Relaxed structures: Ca3Ir2Si4

One point defect at a time was put into Ca3Ir2Si4: Ir-on-Si antisite (next to 3 Ir); Ir-on-Ca antisite (15-fold site); Ir interstitial. The perfect cell has 27 atoms. Its lattice was held, and the atoms relaxed.

Ca3Ir2Si4 (C2/m), relaxed in r2SCAN:
{"group": "C2/m", "cell": {"a": 11.074, "b": 4.143, "c": 8.017, "beta": 106.91}, "sites": [["Ca", "2a", 0, 0, 0], ["Ca", "4i", 0.1063, 0.5, 0.6933], ["Ir", "4i", 0.1933, 0.5, 0.3579], ["Si", "4i", 0.1109, 0, 0.4086], ["Si", "4i", 0.2291, 0.5, 0.0808]]}

Ca3Ir2Si4 (C2/m), relaxed in PBEsol:
{"group": "C2/m", "cell": {"a": 10.87, "b": 4.135, "c": 7.952, "beta": 106.58}, "sites": [["Ca", "2a", 0, 0, 0], ["Ca", "4i", 0.1076, 0.5, 0.6956], ["Ir", "4i", 0.1917, 0.5, 0.3598], ["Si", "4i", 0.1063, 0, 0.4117], ["Si", "4i", 0.2289, 0.5, 0.0813]]}

A neutral Ir-on-Si antisite (next to 3 Ir) in Ca3Ir2Si4 (C2/m), 27-atom cell, relaxed in r2SCAN:
27
Lattice="2.3339 0 -7.6696 5.5368 -6.215 0.0013 -5.5368 -6.215 -0.0013" pbc="T T T"
Ca -3.212 -6.215 -7.513
Si -0.866 -8.256 -7.072
Si 4.617 -6.215 -7.103
Si -0.866 -4.174 -7.072
Ca 0.436 -10.274 -5.34
Ca 0.499 -6.215 -5.286
Ca 0.436 -2.156 -5.34
Ir -1.884 -8.202 -4.961
Ir -1.884 -4.228 -4.961
Ir 3.681 -6.215 -4.943
Si 2.756 -8.333 -4.593
Si 2.756 -4.097 -4.593
Ir -3.539 -6.215 -4.3
Si 5.448 -6.215 -3.299
Si -0.35 -8.309 -3.134
Si -0.35 -4.121 -3.134
Ir 4.268 -8.225 -2.706
Ir -1.287 -6.215 -2.701
Ir 4.268 -4.205 -2.706
Ca 1.925 -10.325 -2.352
Ca 1.89 -6.215 -2.384
Ca 1.925 -2.105 -2.352
Si 3.21 -8.266 -0.595
Si -2.297 -6.215 -0.574
Si 3.21 -4.164 -0.595
Ca 0.009 -8.282 -0.047
Ca 0.009 -4.148 -0.047

A neutral Ir-on-Si antisite (next to 3 Ir) in Ca3Ir2Si4 (C2/m), 27-atom cell, relaxed in PBEsol:
27
Lattice="2.2811 0 -7.6178 5.4349 -6.2025 0.0084 -5.4349 -6.2025 -0.0084" pbc="T T T"
Ca -3.154 -6.202 -7.467
Si -0.852 -8.245 -7.021
Si 4.537 -6.202 -7.041
Si -0.852 -4.16 -7.021
Ca 0.41 -10.264 -5.316
Ca 0.491 -6.202 -5.28
Ca 0.41 -2.141 -5.316
Ir -1.861 -8.192 -4.907
Ir 3.587 -6.202 -4.888
Ir -1.861 -4.213 -4.907
Si 2.624 -8.315 -4.545
Si 2.624 -4.09 -4.545
Ir -3.494 -6.202 -4.286
Si 5.315 -6.202 -3.215
Si -0.258 -8.277 -3.13
Si -0.258 -4.128 -3.13
Ir 4.187 -8.246 -2.705
Ir -1.271 -6.202 -2.748
Ir 4.187 -4.159 -2.705
Ca 1.873 -6.202 -2.351
Ca 1.887 -10.314 -2.318
Ca 1.887 -2.091 -2.318
Si 3.142 -8.255 -0.595
Si -2.245 -6.202 -0.596
Si 3.142 -4.15 -0.595
Ca 0.01 -8.272 -0.046
Ca 0.01 -4.133 -0.046

A neutral Ir-on-Ca antisite (15-fold site) in Ca3Ir2Si4 (C2/m), 27-atom cell, relaxed in r2SCAN:
27
Lattice="2.3339 0 -7.6696 5.5368 -6.215 0.0013 -5.5368 -6.215 -0.0013" pbc="T T T"
Ca 2.321 -8.146 -7.577
Ca -3.173 -6.215 -7.622
Ca 2.321 -4.284 -7.577
Si 4.74 -6.215 -7.074
Si -0.855 -8.157 -6.988
Si -0.855 -4.273 -6.988
Ir 0.184 -6.215 -5.996
Ca 0.44 -10.279 -5.312
Ca 0.44 -2.151 -5.312
Ir -1.935 -8.217 -4.896
Ir 3.719 -6.215 -4.935
Ir -1.935 -4.213 -4.896
Si 2.693 -8.288 -4.503
Si 2.693 -4.142 -4.503
Si -3.1 -6.215 -4.407
Si 5.389 -6.215 -3.202
Si -0.294 -8.277 -3.122
Si -0.294 -4.153 -3.122
Ir 4.289 -8.253 -2.707
Ir -1.338 -6.215 -2.748
Ir 4.289 -4.177 -2.707
Ca 1.867 -6.215 -2.459
Ca 1.885 -10.268 -2.291
Ca 1.885 -2.162 -2.291
Si -2.402 -6.215 -0.653
Si 3.249 -8.269 -0.578
Si 3.249 -4.161 -0.578

A neutral Ir-on-Ca antisite (15-fold site) in Ca3Ir2Si4 (C2/m), 27-atom cell, relaxed in PBEsol:
27
Lattice="2.2811 0 -7.6178 5.4349 -6.2025 0.0084 -5.4349 -6.2025 -0.0084" pbc="T T T"
Ca -3.119 -6.202 -7.564
Ca 2.306 -8.16 -7.518
Ca 2.306 -4.245 -7.518
Si 4.621 -6.202 -7.016
Si -0.778 -8.116 -6.905
Si -0.778 -4.289 -6.905
Ir 0.319 -6.202 -5.796
Ca 0.386 -10.372 -5.294
Ca 0.386 -2.033 -5.294
Ir -1.92 -8.258 -4.854
Ir 3.462 -6.202 -4.923
Ir -1.92 -4.147 -4.854
Si -2.957 -6.202 -4.454
Si 2.408 -8.259 -4.427
Si 2.408 -4.146 -4.427
Si -0.129 -8.249 -3.246
Si -0.129 -4.156 -3.246
Si 5.103 -6.202 -3.139
Ir -1.199 -6.202 -2.772
Ir 4.166 -8.316 -2.735
Ir 4.166 -4.089 -2.735
Ca 1.835 -10.353 -2.263
Ca 1.879 -6.202 -2.345
Ca 1.835 -2.052 -2.263
Si 3.195 -8.306 -0.583
Si -2.265 -6.202 -0.616
Si 3.195 -4.099 -0.583

A neutral Ir interstitial in Ca3Ir2Si4 (C2/m), 27-atom cell, relaxed in r2SCAN:
28
Lattice="2.3339 0 -7.6696 5.5368 -6.215 0.0013 -5.5368 -6.215 -0.0013" pbc="T T T"
Ca 2.331 -8.764 -7.636
Ca -3.206 -6.215 -7.637
Ir 2.331 -6.215 -7.637
Ca 2.331 -3.666 -7.636
Si -0.842 -8.29 -7.03
Si 4.621 -6.215 -7.03
Si -0.842 -4.14 -7.03
Ca 0.393 -10.397 -5.277
Ca 0.476 -6.215 -5.322
Ca 0.393 -2.033 -5.277
Ir -1.92 -8.289 -4.902
Ir 3.575 -6.215 -4.888
Ir -1.92 -4.141 -4.902
Si -2.934 -6.215 -4.493
Si 2.577 -8.3 -4.441
Si 2.577 -4.13 -4.441
Si -0.25 -8.3 -3.163
Si -0.25 -4.13 -3.163
Si 5.261 -6.215 -3.11
Ir 4.248 -8.289 -2.702
Ir -1.247 -6.215 -2.716
Ir 4.248 -4.141 -2.702
Ca 1.934 -10.397 -2.326
Ca 1.853 -6.215 -2.283
Ca 1.934 -2.033 -2.326
Si 3.17 -8.29 -0.573
Si -2.294 -6.215 -0.574
Si 3.17 -4.14 -0.573

A neutral Ir interstitial in Ca3Ir2Si4 (C2/m), 27-atom cell, relaxed in PBEsol:
28
Lattice="2.2811 0 -7.6178 5.4349 -6.2025 0.0084 -5.4349 -6.2025 -0.0084" pbc="T T T"
Ca 2.278 -8.744 -7.585
Ca -3.157 -6.202 -7.594
Ir 2.278 -6.202 -7.585
Ca 2.278 -3.661 -7.585
Si -0.823 -8.273 -6.975
Si 4.564 -6.202 -6.975
Si -0.823 -4.132 -6.975
Ca 0.378 -10.371 -5.26
Ca 0.442 -6.202 -5.294
Ca 0.378 -2.034 -5.26
Ir -1.909 -8.271 -4.857
Ir -1.909 -4.134 -4.857
Ir 3.492 -6.202 -4.85
Si 2.474 -8.281 -4.401
Si -2.942 -6.202 -4.443
Si 2.474 -4.124 -4.401
Si -0.199 -8.281 -3.151
Si -0.199 -4.124 -3.151
Si 5.218 -6.202 -3.109
Ir 4.185 -8.271 -2.695
Ir -1.217 -6.202 -2.702
Ir 4.185 -4.134 -2.695
Ca 1.897 -10.371 -2.292
Ca 1.833 -6.202 -2.258
Ca 1.897 -2.034 -2.292
Si 3.098 -8.273 -0.578
Si -2.289 -6.202 -0.577
Si 3.098 -4.132 -0.578
